Relaxed structures from a DFT study of C on P's site in AlP (F-43m)

They can include metastable forms and reference structures, such as a clean host or a free molecule. Learned potentials proposed many of the starting structures, and made any amorphous part.

A periodic cell (Al27CP26, charge -1), relaxed in r2SCAN:
54
Lattice="-8.2175 0 8.2175 0 8.2175 8.2175 -8.2175 8.2175 0" pbc="T T T"
Al -5.484 2.738 2.748
Al -8.227 5.5 2.757
Al -10.938 8.212 2.757
P -4.113 4.115 4.119
P -6.832 6.894 4.077
P -9.549 9.611 4.079
Al -8.223 2.744 5.518
Al -10.958 5.473 5.489
Al -5.494 5.483 5.489
Al -13.69 8.21 5.51
Al -8.227 8.211 5.468
Al -10.958 10.95 5.488
P -6.852 9.591 6.849
P -6.82 4.069 6.903
P -9.586 6.847 6.861
P -4.11 6.854 6.858
P -12.369 9.613 6.898
P -9.589 12.334 6.858
Al -10.933 2.745 8.226
Al -13.69 5.501 8.221
Al -8.223 5.451 8.226
Al -10.979 8.212 8.22
Al -5.484 8.221 8.23
Al -8.218 10.957 8.23
Al -10.96 13.699 8.242
Al -16.233 8.418 8.434
Al -13.895 10.753 8.427
P -9.545 4.068 9.627
P -6.85 6.842 9.598
P -12.369 6.894 9.616
C -15.068 9.596 9.596
P -9.598 9.59 9.597
P -4.102 9.59 9.598
P -12.373 12.285 9.57
P -6.85 12.341 9.597
P -9.547 15.112 9.579
Al -13.903 8.414 10.761
Al -16.239 10.753 10.771
Al -10.957 5.48 10.954
Al -8.217 8.221 10.966
Al -10.984 10.96 10.971
Al -13.695 13.668 10.971
P -9.591 6.856 12.339
P -12.376 9.564 12.289
P -6.85 9.59 12.348
P -15.096 12.285 12.293
P -9.588 12.322 12.336
P -12.33 15.064 12.334
Al -10.96 8.239 13.706
Al -13.694 10.96 13.681
Al -16.424 13.7 13.705
P -9.544 9.564 15.123
P -12.33 12.322 15.077
P -15.088 15.113 15.119

A periodic cell (Al27CP26, charge +1), relaxed in r2SCAN:
54
Lattice="-8.2175 0 8.2175 0 8.2175 8.2175 -8.2175 8.2175 0" pbc="T T T"
Al -10.942 8.196 2.8
Al -5.508 8.257 2.893
Al -3.011 5.758 2.971
Al -7.957 10.691 2.964
P -4.081 4.055 4.062
P -6.913 6.877 4.112
P -9.579 9.525 4.236
Al -5.438 5.502 5.41
Al -10.947 5.468 5.524
Al -13.704 8.225 5.501
Al -8.238 8.162 5.623
Al -10.964 10.949 5.559
Al -5.428 10.979 5.62
Al -8.208 13.701 5.557
P -6.809 4.125 6.671
P -4.11 6.853 6.814
P -12.42 9.624 6.926
P -6.833 9.574 6.914
P -9.598 12.339 6.888
P -9.596 6.768 6.986
Al -8.079 5.367 8.194
Al -2.763 5.498 8.233
Al -10.974 8.264 8.225
Al -2.633 10.814 8.191
Al -8.225 10.956 8.242
Al -5.527 13.708 8.224
Al -8.197 0.291 8.288
Al -5.779 2.715 8.284
Al -5.454 8.189 8.251
C -7.407 1.922 9.222
P -8.823 3.333 9.274
P -12.423 12.313 9.546
P -6.824 6.802 9.607
P -12.449 6.968 9.59
P -9.608 9.602 9.603
P -4.062 9.563 9.606
P -6.866 12.344 9.598
P -9.577 15.162 9.551
Al -8.195 8.223 10.904
Al -5.489 10.931 10.898
Al -10.998 11.009 10.909
Al -8.268 13.737 10.907
Al -13.677 13.673 11.014
P -9.534 6.828 12.292
P -6.835 9.576 12.286
P -12.348 9.659 12.338
P -9.627 12.371 12.275
P -15.008 12.314 12.447
P -12.322 15.056 12.386
Al -10.974 8.181 13.635
Al -8.236 10.972 13.582
P -9.598 9.549 14.892
P -15.1 15.161 15.143
P -12.245 12.336 15.202

A periodic cell (Al64CP63, charge -1), relaxed in r2SCAN:
128
Lattice="-10.9567 0 10.9567 0 10.9567 10.9567 -10.9567 10.9567 0" pbc="T T T"
Al -10.959 8.247 2.741
Al -13.664 10.953 2.742
P -4.106 4.106 4.107
P -6.851 6.851 4.106
P -9.569 9.641 4.054
P -12.272 12.345 4.054
Al -8.229 8.246 5.449
Al -10.959 10.953 5.446
Al -13.666 13.684 5.449
Al -10.959 5.478 5.481
Al -5.479 5.478 5.479
Al -13.695 8.216 5.478
Al -16.434 10.952 5.48
P -9.581 6.847 6.849
P -4.109 6.85 6.848
P -12.323 9.589 6.843
P -6.852 9.59 6.845
P -15.066 12.331 6.848
P -9.588 12.325 6.832
P -12.324 15.062 6.845
P -6.851 4.106 6.851
Al -8.228 5.446 8.249
Al -13.693 5.472 8.221
Al -2.739 5.478 8.218
Al -16.436 8.216 8.219
Al -10.959 8.213 8.217
Al -5.48 8.218 8.219
Al -13.697 10.952 8.216
Al -8.224 10.961 8.21
Al -16.465 13.684 8.248
Al -10.952 13.689 8.209
Al -10.958 2.739 8.252
Al -19.172 10.953 8.251
P -9.566 4.053 9.643
P -12.321 6.84 9.592
P -6.851 6.845 9.591
P -15.071 9.589 9.591
P -9.586 9.586 9.587
P -4.106 9.59 9.591
P -17.859 12.345 9.642
P -12.327 12.327 9.587
P -6.848 12.324 9.588
P -15.068 15.062 9.59
P -9.589 15.065 9.587
P -12.324 17.808 9.59
Al -13.662 2.739 10.956
Al -10.958 5.442 10.956
Al -16.433 5.478 10.955
Al -19.173 8.248 10.955
Al -13.697 8.213 10.955
Al -8.223 8.208 10.963
Al -16.468 10.953 10.954
Al -10.958 10.954 10.956
Al -5.471 10.961 10.963
Al -13.704 13.689 10.962
Al -8.216 13.696 10.956
Al -16.466 16.403 10.967
Al -10.952 16.442 10.962
Al -13.666 19.203 10.969
Al -21.706 11.16 11.164
Al -19.381 13.486 11.164
P -12.272 4.053 12.348
P -15.065 6.847 12.333
P -9.587 6.83 12.327
P -17.86 9.641 12.344
P -12.326 9.586 12.328
P -6.848 9.586 12.325
C -20.544 12.326 12.326
P -15.081 12.325 12.326
P -9.587 12.326 12.327
P -4.093 12.325 12.327
P -17.86 15.01 12.306
P -12.327 15.065 12.325
P -6.848 15.065 12.329
P -15.066 17.804 12.321
P -9.587 17.818 12.326
P -12.272 20.598 12.309
Al -19.381 11.16 13.49
Al -21.708 13.487 13.49
Al -13.666 5.447 13.686
Al -16.465 8.247 13.685
Al -10.951 8.208 13.691
Al -13.704 10.961 13.691
Al -8.216 10.954 13.698
Al -16.469 13.696 13.697
Al -10.958 13.696 13.698
Al -5.47 13.689 13.691
Al -19.173 16.399 13.698
Al -13.698 16.434 13.698
Al -8.223 16.442 13.691
Al -16.434 19.17 13.699
P -17.86 12.306 15.01
P -20.565 15.01 15.011
P -12.323 6.845 15.063
P -15.069 9.59 15.062
P -9.589 9.586 15.066
P -12.326 12.324 15.066
P -6.848 12.327 15.066
P -15.071 15.059 15.061
P -9.585 15.065 15.066
P -17.809 17.797 15.062
P -12.322 17.808 15.061
P -15.06 20.546 15.062
Al -13.695 8.219 16.434
Al -16.466 10.967 16.405
Al -10.95 10.961 16.444
Al -19.173 13.695 16.401
Al -13.697 13.695 16.437
Al -8.223 13.689 16.444
Al -21.903 16.403 16.405
Al -16.437 16.429 16.433
Al -19.172 19.17 16.437
P -12.323 9.59 17.808
P -15.066 12.319 17.805
P -9.587 12.325 17.821
P -17.81 15.059 17.8
P -12.321 15.059 17.811
P -20.55 17.804 17.805
P -15.065 17.8 17.805
P -17.809 20.546 17.811
Al -13.665 10.967 19.206
Al -16.434 13.695 19.173
Al -19.172 16.434 19.173
Al -21.902 19.203 19.205
P -15.06 15.058 20.549
P -17.809 17.808 20.549
P -12.271 12.305 20.6
P -20.562 20.598 20.599

A periodic cell (Al27CP26, charge -1), relaxed in HSE06:
54
Lattice="-8.2175 0 8.2175 0 8.2175 8.2175 -8.2175 8.2175 0" pbc="T T T"
Al -5.484 2.738 2.748
Al -8.227 5.5 2.757
Al -10.938 8.212 2.757
P -4.113 4.115 4.119
P -6.832 6.894 4.077
P -9.549 9.611 4.079
Al -8.223 2.744 5.518
Al -10.958 5.473 5.489
Al -5.494 5.483 5.489
Al -13.69 8.21 5.51
Al -8.227 8.211 5.468
Al -10.958 10.95 5.488
P -6.852 9.591 6.849
P -6.82 4.069 6.903
P -9.586 6.847 6.861
P -4.11 6.854 6.858
P -12.369 9.613 6.898
P -9.589 12.334 6.858
Al -10.933 2.745 8.226
Al -13.69 5.501 8.221
Al -8.223 5.451 8.226
Al -10.979 8.212 8.22
Al -5.484 8.221 8.23
Al -8.218 10.957 8.23
Al -10.96 13.699 8.242
Al -16.233 8.418 8.434
Al -13.895 10.753 8.427
P -9.545 4.068 9.627
P -6.85 6.842 9.598
P -12.369 6.894 9.616
C -15.068 9.596 9.596
P -9.598 9.59 9.597
P -4.102 9.59 9.598
P -12.373 12.285 9.57
P -6.85 12.341 9.597
P -9.547 15.112 9.579
Al -13.903 8.414 10.761
Al -16.239 10.753 10.771
Al -10.957 5.48 10.954
Al -8.217 8.221 10.966
Al -10.984 10.96 10.971
Al -13.695 13.668 10.971
P -9.591 6.856 12.339
P -12.376 9.564 12.289
P -6.85 9.59 12.348
P -15.096 12.285 12.293
P -9.588 12.322 12.336
P -12.33 15.064 12.334
Al -10.96 8.239 13.706
Al -13.694 10.96 13.681
Al -16.424 13.7 13.705
P -9.544 9.564 15.123
P -12.33 12.322 15.077
P -15.088 15.113 15.119

A periodic cell (Al27CP26, net moment 1 μB), relaxed in HSE06:
54
Lattice="-8.2175 0 8.2175 0 8.2175 8.2175 -8.2175 8.2175 0" pbc="T T T"
Al -5.481 2.744 2.75
Al -8.227 5.502 2.756
Al -10.937 8.221 2.757
P -4.112 4.112 4.121
P -6.832 6.888 4.076
P -9.548 9.61 4.078
Al -8.224 2.749 5.518
Al -10.959 5.479 5.489
Al -5.495 5.488 5.491
Al -13.69 8.22 5.511
Al -8.227 8.221 5.468
Al -10.958 10.952 5.489
P -6.853 9.587 6.85
P -6.82 4.062 6.904
P -9.587 6.842 6.86
P -4.111 6.848 6.859
P -12.369 9.611 6.899
P -9.589 12.33 6.857
Al -10.931 2.749 8.225
Al -13.691 5.504 8.222
Al -8.222 5.458 8.226
Al -10.979 8.221 8.22
Al -5.483 8.226 8.229
Al -8.22 10.964 8.23
Al -10.961 13.703 8.243
Al -16.234 8.421 8.434
Al -13.899 10.757 8.43
P -9.543 4.062 9.626
P -6.85 6.838 9.597
P -12.369 6.889 9.617
C -15.069 9.591 9.596
P -9.598 9.585 9.597
P -4.102 9.586 9.598
P -12.375 12.279 9.57
P -6.849 12.333 9.598
P -9.548 15.106 9.578
Al -13.902 8.421 10.763
Al -16.236 10.757 10.766
Al -10.957 5.485 10.955
Al -8.217 8.224 10.966
Al -10.985 10.967 10.971
Al -13.696 13.675 10.97
P -9.59 6.85 12.338
P -12.375 9.556 12.289
P -6.85 9.586 12.348
P -15.096 12.278 12.291
P -9.589 12.317 12.337
P -12.33 15.06 12.334
Al -10.96 8.239 13.707
Al -13.694 10.966 13.68
Al -16.423 13.704 13.704
P -9.542 9.554 15.123
P -12.329 12.316 15.077
P -15.088 15.106 15.119

A periodic cell (Al27CP26, charge +1), relaxed in HSE06:
54
Lattice="-8.2175 0 8.2175 0 8.2175 8.2175 -8.2175 8.2175 0" pbc="T T T"
Al -10.94 8.186 2.789
Al -5.495 8.248 2.89
Al -3.018 5.764 2.981
Al -7.964 10.695 2.968
P -4.076 4.045 4.073
P -6.924 6.886 4.108
P -9.586 9.518 4.228
Al -5.436 5.513 5.4
Al -10.949 5.475 5.519
Al -13.699 8.222 5.51
Al -8.247 8.165 5.627
Al -10.955 10.94 5.57
Al -5.433 10.989 5.627
Al -8.198 13.693 5.568
P -6.794 4.124 6.668
P -4.106 6.851 6.818
P -12.428 9.633 6.931
P -6.83 9.57 6.914
P -9.604 12.348 6.898
P -9.597 6.761 6.989
Al -8.069 5.365 8.189
Al -2.765 5.501 8.247
Al -10.973 8.27 8.215
Al -2.632 10.803 8.185
Al -8.224 10.957 8.236
Al -5.534 13.705 8.206
Al -8.195 0.297 8.297
Al -5.785 2.71 8.291
Al -5.452 8.187 8.255
C -7.409 1.924 9.234
P -8.826 3.336 9.268
P -12.428 12.306 9.535
P -9.567 15.163 9.544
P -6.825 6.803 9.611
P -12.447 6.961 9.572
P -9.609 9.607 9.598
P -4.064 9.565 9.611
P -6.868 12.348 9.594
Al -8.197 8.227 10.904
Al -5.494 10.932 10.901
Al -11 11.014 10.904
Al -8.274 13.734 10.907
Al -13.668 13.672 11.006
P -9.523 6.822 12.301
P -6.832 9.57 12.295
P -12.356 9.672 12.338
P -9.628 12.365 12.283
P -15.003 12.318 12.439
P -12.326 15.062 12.379
Al -10.983 8.179 13.626
Al -8.233 10.969 13.589
P -9.596 9.535 14.888
P -15.11 15.174 15.147
P -12.232 12.338 15.2

A periodic cell (Al27CP26, charge -1), relaxed in DD-RSH-CAM:
54
Lattice="-8.2175 0 8.2175 0 8.2175 8.2175 -8.2175 8.2175 0" pbc="T T T"
Al -5.484 2.738 2.748
Al -8.227 5.5 2.757
Al -10.938 8.212 2.757
P -4.113 4.115 4.119
P -6.832 6.894 4.077
P -9.549 9.611 4.079
Al -8.223 2.744 5.518
Al -10.958 5.473 5.489
Al -5.494 5.483 5.489
Al -13.69 8.21 5.51
Al -8.227 8.211 5.468
Al -10.958 10.95 5.488
P -6.852 9.591 6.849
P -6.82 4.069 6.903
P -9.586 6.847 6.861
P -4.11 6.854 6.858
P -12.369 9.613 6.898
P -9.589 12.334 6.858
Al -10.933 2.745 8.226
Al -13.69 5.501 8.221
Al -8.223 5.451 8.226
Al -10.979 8.212 8.22
Al -5.484 8.221 8.23
Al -8.218 10.957 8.23
Al -10.96 13.699 8.242
Al -16.233 8.418 8.434
Al -13.895 10.753 8.427
P -9.545 4.068 9.627
P -6.85 6.842 9.598
P -12.369 6.894 9.616
C -15.068 9.596 9.596
P -9.598 9.59 9.597
P -4.102 9.59 9.598
P -12.373 12.285 9.57
P -6.85 12.341 9.597
P -9.547 15.112 9.579
Al -13.903 8.414 10.761
Al -16.239 10.753 10.771
Al -10.957 5.48 10.954
Al -8.217 8.221 10.966
Al -10.984 10.96 10.971
Al -13.695 13.668 10.971
P -9.591 6.856 12.339
P -12.376 9.564 12.289
P -6.85 9.59 12.348
P -15.096 12.285 12.293
P -9.588 12.322 12.336
P -12.33 15.064 12.334
Al -10.96 8.239 13.706
Al -13.694 10.96 13.681
Al -16.424 13.7 13.705
P -9.544 9.564 15.123
P -12.33 12.322 15.077
P -15.088 15.113 15.119

A periodic cell (Al27CP26, net moment 1 μB), relaxed in DD-RSH-CAM:
54
Lattice="-8.2175 0 8.2175 0 8.2175 8.2175 -8.2175 8.2175 0" pbc="T T T"
Al -5.481 2.744 2.75
Al -8.227 5.502 2.756
Al -10.937 8.221 2.757
P -4.112 4.112 4.121
P -6.832 6.888 4.076
P -9.548 9.61 4.078
Al -8.224 2.749 5.518
Al -10.959 5.479 5.489
Al -5.495 5.488 5.491
Al -13.69 8.22 5.511
Al -8.227 8.221 5.468
Al -10.958 10.952 5.489
P -6.853 9.587 6.85
P -6.82 4.062 6.904
P -9.587 6.842 6.86
P -4.111 6.848 6.859
P -12.369 9.611 6.899
P -9.589 12.33 6.857
Al -10.931 2.749 8.225
Al -13.691 5.504 8.222
Al -8.222 5.458 8.226
Al -10.979 8.221 8.22
Al -5.483 8.226 8.229
Al -8.22 10.964 8.23
Al -10.961 13.703 8.243
Al -16.234 8.421 8.434
Al -13.899 10.757 8.43
P -9.543 4.062 9.626
P -6.85 6.838 9.597
P -12.369 6.889 9.617
C -15.069 9.591 9.596
P -9.598 9.585 9.597
P -4.102 9.586 9.598
P -12.375 12.279 9.57
P -6.849 12.333 9.598
P -9.548 15.106 9.578
Al -13.902 8.421 10.763
Al -16.236 10.757 10.766
Al -10.957 5.485 10.955
Al -8.217 8.224 10.966
Al -10.985 10.967 10.971
Al -13.696 13.675 10.97
P -9.59 6.85 12.338
P -12.375 9.556 12.289
P -6.85 9.586 12.348
P -15.096 12.278 12.291
P -9.589 12.317 12.337
P -12.33 15.06 12.334
Al -10.96 8.239 13.707
Al -13.694 10.966 13.68
Al -16.423 13.704 13.704
P -9.542 9.554 15.123
P -12.329 12.316 15.077
P -15.088 15.106 15.119

A periodic cell (Al27CP26, charge +1), relaxed in DD-RSH-CAM:
54
Lattice="-8.2175 0 8.2175 0 8.2175 8.2175 -8.2175 8.2175 0" pbc="T T T"
Al -10.94 8.186 2.79
Al -5.494 8.247 2.892
Al -3.016 5.762 2.979
Al -7.963 10.694 2.966
P -4.076 4.044 4.072
P -6.925 6.886 4.109
P -9.586 9.518 4.228
Al -5.435 5.512 5.401
Al -10.949 5.475 5.519
Al -13.699 8.222 5.51
Al -8.247 8.165 5.627
Al -10.954 10.941 5.57
Al -5.433 10.989 5.627
Al -8.198 13.693 5.568
P -6.795 4.125 6.668
P -4.107 6.852 6.819
P -12.428 9.633 6.931
P -6.83 9.57 6.914
P -9.604 12.348 6.898
P -9.598 6.761 6.989
Al -8.07 5.365 8.191
Al -2.766 5.502 8.247
Al -10.973 8.27 8.215
Al -2.633 10.805 8.186
Al -8.224 10.957 8.235
Al -5.534 13.705 8.206
Al -8.196 0.297 8.297
Al -5.785 2.711 8.291
Al -5.452 8.188 8.255
C -7.408 1.922 9.231
P -8.825 3.334 9.267
P -12.428 12.306 9.535
P -9.568 15.163 9.545
P -6.825 6.803 9.612
P -12.447 6.961 9.572
P -9.609 9.607 9.598
P -4.064 9.565 9.611
P -6.869 12.348 9.594
Al -8.197 8.227 10.903
Al -5.495 10.932 10.9
Al -11 11.014 10.904
Al -8.274 13.733 10.907
Al -13.669 13.671 11.007
P -9.522 6.822 12.302
P -6.832 9.57 12.295
P -12.355 9.674 12.339
P -9.628 12.366 12.283
P -15.004 12.318 12.438
P -12.326 15.062 12.379
Al -10.982 8.179 13.626
Al -8.233 10.969 13.588
P -9.597 9.537 14.889
P -15.11 15.175 15.147
P -12.232 12.338 15.2
